Relaxed structures: FeNi6Sb

One point defect at a time was put into FeNi6Sb: Fe vacancy; Sb-on-Fe antisite; Ni vacancy (next to 4 Fe and 8 Ni). The perfect cell has 32 atoms. Its lattice was held, and the atoms relaxed.

A neutral Fe vacancy in FeNi6Sb (P4/mmm), 32-atom cell, spin-polarized, relaxed in PBEsol (VASP):
{"group": "I4/mmm", "cell": {"a": 7.216, "c": 14.196}, "sites": [["Fe", "2b", 0, 0, 0.5], ["Fe", "4c", 0, 0.5, 0], ["Ni", "8f", 0.25, 0.25, 0.25], ["Ni", "8h", 0.2462, 0.2462, 0.5], ["Ni", "16n", 0, 0.2473, 0.113], ["Ni", "16n", 0, 0.2501, 0.3816], ["Sb", "4d", 0, 0.5, 0.25], ["Sb", "4e", 0, 0, 0.2467]]}

A neutral Sb-on-Fe antisite in FeNi6Sb (P4/mmm), 32-atom cell, spin-polarized, relaxed in PBEsol (VASP):
{"group": "I4/mmm", "cell": {"a": 7.216, "c": 14.196}, "sites": [["Fe", "2b", 0, 0, 0.5], ["Fe", "4c", 0, 0.5, 0], ["Ni", "8f", 0.25, 0.25, 0.25], ["Ni", "8h", 0.2446, 0.2446, 0.5], ["Ni", "16n", 0, 0.2494, 0.3825], ["Ni", "16n", 0, 0.2563, 0.1214], ["Sb", "2a", 0, 0, 0], ["Sb", "4d", 0, 0.5, 0.25], ["Sb", "4e", 0, 0, 0.2516]]}

A neutral Ni vacancy (next to 4 Fe and 8 Ni) in FeNi6Sb (P4/mmm), 32-atom cell, spin-polarized, relaxed in PBEsol (VASP):
{"group": "I4/mmm", "cell": {"a": 7.216, "c": 14.196}, "sites": [["Fe", "8h", 0.249, 0.249, 0.5], ["Ni", "2a", 0, 0, 0], ["Ni", "4c", 0, 0.5, 0], ["Ni", "4d", 0, 0.5, 0.25], ["Ni", "4e", 0, 0, 0.2513], ["Ni", "16n", 0, 0.2458, 0.3855], ["Ni", "16n", 0, 0.2506, 0.1169], ["Sb", "8f", 0.25, 0.25, 0.25]]}
